Relaxed structures: K3SeO4F

Shear strain was applied to K3SeO4F between [100] and [001]. The strain is the decrease of the right angle between them, in hundredths of a radian. Indices refer to the conventional cell of the ordered crystal (I4/mcm). Only the atoms relaxed in the strained cells.

K3SeO4F (I4/mcm), +0.75% shear strain between [100] and [001], relaxed in r2SCAN (VASP):
{"group": "C2/c", "cell": {"a": 13.519, "b": 7.276, "c": 7.276, "beta": 122.13}, "sites": [["F", "4d", 0.25, 0.25, 0.5], ["K", "4e", 0, 0.2499, 0.25], ["K", "8f", 0.2496, 0.4369, 0.8126], ["O", "8f", 0.0857, 0.3787, 0.9644], ["O", "8f", 0.0862, 0.1201, 0.7064], ["Se", "4e", 0, 0.2494, 0.75]]}

K3SeO4F (I4/mcm), +0.75% shear strain between [100] and [001], relaxed in PBEsol (Quantum ESPRESSO):
{"group": "C2/c", "cell": {"a": 13.49, "b": 7.254, "c": 7.254, "beta": 122.1}, "sites": [["F", "4d", 0.25, 0.25, 0.5], ["K", "4e", 0, 0.2499, 0.25], ["K", "8f", 0.2495, 0.4368, 0.8127], ["O", "8f", 0.0861, 0.3793, 0.9655], ["O", "8f", 0.0866, 0.1194, 0.7061], ["Se", "4e", 0, 0.2493, 0.75]]}

K3SeO4F (I4/mcm), +1.5% shear strain between [100] and [001], relaxed in r2SCAN (VASP):
{"group": "C2/c", "cell": {"a": 13.473, "b": 7.276, "c": 7.276, "beta": 121.82}, "sites": [["F", "4d", 0.25, 0.25, 0.5], ["K", "4e", 0, 0.2499, 0.25], ["K", "8f", 0.2491, 0.4369, 0.8121], ["O", "8f", 0.0854, 0.378, 0.9637], ["O", "8f", 0.0865, 0.1194, 0.7063], ["Se", "4e", 0, 0.2487, 0.75]]}

K3SeO4F (I4/mcm), +1.5% shear strain between [100] and [001], relaxed in PBEsol (Quantum ESPRESSO):
{"group": "C2/c", "cell": {"a": 13.444, "b": 7.254, "c": 7.254, "beta": 121.79}, "sites": [["F", "4d", 0.25, 0.25, 0.5], ["K", "4e", 0, 0.2497, 0.25], ["K", "8f", 0.2491, 0.4369, 0.8121], ["O", "8f", 0.0858, 0.3787, 0.9647], ["O", "8f", 0.0868, 0.1188, 0.7058], ["Se", "4e", 0, 0.2487, 0.75]]}

K3SeO4F (I4/mcm), +2.25% shear strain between [100] and [001], relaxed in r2SCAN (VASP):
{"group": "C2/c", "cell": {"a": 13.428, "b": 7.276, "c": 7.276, "beta": 121.51}, "sites": [["F", "4d", 0.25, 0.25, 0.5], ["K", "4e", 0, 0.2498, 0.25], ["K", "8f", 0.2487, 0.4368, 0.8118], ["O", "8f", 0.0851, 0.3775, 0.963], ["O", "8f", 0.0867, 0.1189, 0.706], ["Se", "4e", 0, 0.2482, 0.75]]}

K3SeO4F (I4/mcm), +2.25% shear strain between [100] and [001], relaxed in PBEsol (Quantum ESPRESSO):
{"group": "C2/c", "cell": {"a": 13.398, "b": 7.254, "c": 7.254, "beta": 121.48}, "sites": [["F", "4d", 0.25, 0.25, 0.5], ["K", "4e", 0, 0.2496, 0.25], ["K", "8f", 0.2486, 0.4372, 0.8112], ["O", "8f", 0.0856, 0.3782, 0.9638], ["O", "8f", 0.087, 0.1183, 0.7053], ["Se", "4e", 0, 0.2482, 0.75]]}
